Tetragonal MgAc2O4 from first principles

The starting structure is a calculated one from the Alexandria database (agm001082893).

Method
We optimised the atoms and lattice with plane-wave r2SCAN in our DFT code, keeping the symmetry. For comparison we relaxed it with the hybrid HSE06 (our DFT code), PBEsol (our DFT code) and the machine-learned potential MACE-MPA-0.

Computing times, on virtual CPUs of a shared AMD EPYC server
Method | k-points | One run
r2SCAN (our DFT code) | 10×10×10 | 79 s on 1 CPU
r2SCAN (VASP) | 10×10×10 | not given
PBEsol (our DFT code) | 10×10×10 | 73 s on 1 CPU
SCAN (VASP) | 10×10×10 | not given
DD-RSH-CAM (VASP) | 6×6×6 | not given
HSE06 (our DFT code) | 10×10×10 | 66 s on 16 CPUs
MACE-MPA-0 | n/a | under 1 s on 1 CPU
One run is the wall time to compute the 7-atom cell from scratch, at fixed geometry with those k-points, plus any analysis of its bands, orbitals and charges, which differs between methods. One run of DD-RSH-CAM (VASP) leaves out the run for its permittivity.

Spin-orbit coupling is left out of the properties listed below, though the crystal holds Ac.

Structure
Tetragonal, I4/mmm (No. 139), with a = 3.954 Å, c = 13.143 Å
O 4c (0, 1/2, 0), 4e (0, 0, 0.1735)
Mg 2a (0, 0, 0)
Ac 4e (0, 0, 0.3636)

Mg has 6 O at 1.98 to 2.28 Å.

Properties
Property | r2SCAN | HSE06 | PBEsol | MACE-MPA-0
Band gap (eV) | 2.97 | 3.86 | 2.38 | n/a
Formation energy (eV/atom) | −3.413 | −3.216 | −3.186 | −3.265
Volume per atom (Å³) | 14.68 | 14.55 | 14.39 | 14.89
Bulk modulus (GPa) | n/a | 142 | 141 | 124
Harmonic-mean electron mass (m_e) | 0.489 | n/a | 0.480 | n/a
Harmonic-mean hole mass (m_e) | 1.47 | n/a | 1.43 | n/a
Shear modulus (GPa) | n/a | 82 | 79 | 73
Debye temperature from elasticity (K) | n/a | 413 | 406 | 390
Highest TO phonon at Γ (cm⁻¹) | 656 | 661 | 667 | 621

In r2SCAN the gap is indirect; the valence edge is mainly O p; the conduction edge is mainly Ac d. The hybrid DD-RSH-CAM in the program VASP disagrees on the band gap, giving 5.06 eV.

Stability
At 0 K, r2SCAN finds no imaginary vibration at the zone centre, though MACE-MPA-0 finds it unstable, with imaginary vibration in a supercell of 28 atoms (down to 76i cm⁻¹).